Relaxed structures: Ge3Si3N8

Biaxial strain was applied to Ge3Si3N8 in the (100) plane. Positive strain is tensile. Indices refer to the conventional cell of the ordered crystal (Pm). On the hexagonal axes of the simpler crystal in which Si and Ge aren't told apart, (100) is of the type {10-10}. The atoms and the rest of the lattice relaxed, so that the only stress is the imposed one.

Ge3Si3N8 (Pm), +1% biaxial strain in the (100) plane, relaxed in PBE (GPAW):
{"group": "Pm", "cell": {"a": 7.868, "b": 3.055, "c": 7.922, "beta": 119.11}, "sites": [["Ge", "1a", 0.4058, 0, 0.2376], ["Ge", "1a", 0.7737, 0, 0.1712], ["Ge", "1b", 0.2273, 0.5, 0.8228], ["N", "1a", 0.0433, 0, 0.3451], ["N", "1a", 0.3027, 0, 0.9714], ["N", "1a", 0.6649, 0, 0.6956], ["N", "1a", 0.6736, 0, 0.3419], ["N", "1b", 0.3213, 0.5, 0.3034], ["N", "1b", 0.3381, 0.5, 0.6617], ["N", "1b", 0.7026, 0.5, 0.0165], ["N", "1b", 0.9556, 0.5, 0.6642], ["Si", "1a", 0.8215, 0, 0.5935], ["Si", "1b", 0.177, 0.5, 0.4134], ["Si", "1b", 0.5926, 0.5, 0.7617]]}

Ge3Si3N8 (Pm), +2% biaxial strain in the (100) plane, relaxed in PBE (GPAW):
{"group": "Pm", "cell": {"a": 7.841, "b": 3.085, "c": 7.894, "beta": 118.2}, "sites": [["Ge", "1a", 0.4071, 0, 0.2377], ["Ge", "1a", 0.7777, 0, 0.1704], ["Ge", "1b", 0.2234, 0.5, 0.8237], ["N", "1a", 0.0458, 0, 0.3457], ["N", "1a", 0.2968, 0, 0.9709], ["N", "1a", 0.6631, 0, 0.695], ["N", "1a", 0.6746, 0, 0.3408], ["N", "1b", 0.3252, 0.5, 0.3057], ["N", "1b", 0.3374, 0.5, 0.6629], ["N", "1b", 0.7052, 0.5, 0.0166], ["N", "1b", 0.9533, 0.5, 0.662], ["Si", "1a", 0.8202, 0, 0.5915], ["Si", "1b", 0.1787, 0.5, 0.4153], ["Si", "1b", 0.5917, 0.5, 0.7617]]}

Ge3Si3N8 (Pm), +3% biaxial strain in the (100) plane, relaxed in PBE (GPAW):
{"group": "Pm", "cell": {"a": 7.814, "b": 3.115, "c": 7.866, "beta": 117.28}, "sites": [["Ge", "1a", 0.4082, 0, 0.2376], ["Ge", "1a", 0.7815, 0, 0.1697], ["Ge", "1b", 0.2196, 0.5, 0.8246], ["N", "1a", 0.0481, 0, 0.3464], ["N", "1a", 0.2915, 0, 0.9706], ["N", "1a", 0.6614, 0, 0.6947], ["N", "1a", 0.6755, 0, 0.3398], ["N", "1b", 0.3285, 0.5, 0.3073], ["N", "1b", 0.3367, 0.5, 0.664], ["N", "1b", 0.7078, 0.5, 0.0167], ["N", "1b", 0.9513, 0.5, 0.6601], ["Si", "1a", 0.8191, 0, 0.5896], ["Si", "1b", 0.1801, 0.5, 0.4172], ["Si", "1b", 0.5909, 0.5, 0.7619]]}

Ge3Si3N8 (Pm), +3% biaxial strain in the (100) plane, other dimensions held, relaxed in PBE (GPAW):
{"group": "Pm", "cell": {"a": 7.953, "b": 3.115, "c": 8.017, "beta": 118.55}, "sites": [["Ge", "1a", 0.4059, 0, 0.2347], ["Ge", "1a", 0.7783, 0, 0.1733], ["Ge", "1b", 0.2225, 0.5, 0.8209], ["N", "1a", 0.0475, 0, 0.3455], ["N", "1a", 0.2959, 0, 0.9683], ["N", "1a", 0.6645, 0, 0.698], ["N", "1a", 0.6737, 0, 0.3413], ["N", "1b", 0.325, 0.5, 0.3037], ["N", "1b", 0.3381, 0.5, 0.6624], ["N", "1b", 0.7048, 0.5, 0.019], ["N", "1b", 0.9518, 0.5, 0.6615], ["Si", "1a", 0.8182, 0, 0.5921], ["Si", "1b", 0.181, 0.5, 0.4145], ["Si", "1b", 0.5927, 0.5, 0.7647]]}
